Relaxed structures: HgTe

In HgTe, a fraction x of the Hg atoms was replaced by Cd. Every composition used one cell of 12 atoms with 6 of these sites, and the atoms and the lattice relaxed.

Cd5HgTe6 (P31m), relaxed in PBEsol (VASP):
{"group": "P31m", "cell": {"a": 7.945, "c": 7.527}, "sites": [["Cd", "2b", "1/3", "2/3", 0.5001], ["Cd", "3c", 0, 0.3336, 0.9998], ["Hg", "1a", 0, 0, 0.5008], ["Te", "1a", 0, 0, 0.8757], ["Te", "2b", "1/3", "2/3", 0.8742], ["Te", "3c", 0, 0.334, 0.374]]}
